Relaxed structures: SrSnNCl

The amount of Tl in SrSnNCl was varied, by putting it in place of one Sr atom in cells of 28 and 16 atoms. In each cell the atoms and the lattice relaxed.

SrSnNCl (R3m), relaxed in PBE+D3(BJ) (VASP):
{"group": "R3m", "cell": {"a": 3.673, "c": 22.883}, "sites": [["Cl", "3a", 0, 0, 0.7342], ["N", "3a", 0, 0, 0.2514], ["Sn", "3a", 0, 0, 0.5298], ["Sr", "3a", 0, 0, 0.9846]]}

Tl substituting for Sr in SrSnNCl (R3m), 14.3% Tl, spin-polarized, relaxed in PBE+D3(BJ) (VASP):
{"group": "R3", "cell": {"a": 9.697, "c": 22.747}, "sites": [["Cl", "3a", 0, 0, 0.7324], ["Cl", "9b", 0.0473, 0.2386, 0.4021], ["Cl", "9b", 0.1402, 0.7178, 0.7401], ["N", "3a", 0, 0, 0.2529], ["N", "9b", 0.054, 0.2528, 0.9116], ["N", "9b", 0.1412, 0.7131, 0.2514], ["Sn", "3a", 0, 0, 0.5302], ["Sn", "9b", 0.051, 0.2354, 0.1975], ["Sn", "9b", 0.1377, 0.7113, 0.5267], ["Sr", "9b", 0.0523, 0.2449, 0.6514], ["Sr", "9b", 0.1398, 0.7174, 0.9866], ["Tl", "3a", 0, 0, 0.9825]]}

Tl substituting for Sr in SrSnNCl (R3m), 25% Tl, relaxed in PBE+D3(BJ) (VASP):
{"group": "R3m", "cell": {"a": 7.351, "c": 22.451}, "sites": [["Cl", "3a", 0, 0, 0.7359], ["Cl", "9b", 0.1727, 0.3455, 0.0749], ["N", "3a", 0, 0, 0.2505], ["N", "9b", 0.0219, 0.5109, 0.245], ["Sn", "3a", 0, 0, 0.5316], ["Sn", "9b", 0.1682, 0.3364, 0.8599], ["Sr", "9b", 0.0023, 0.5011, 0.9861], ["Tl", "3a", 0, 0, 0.9845]]}
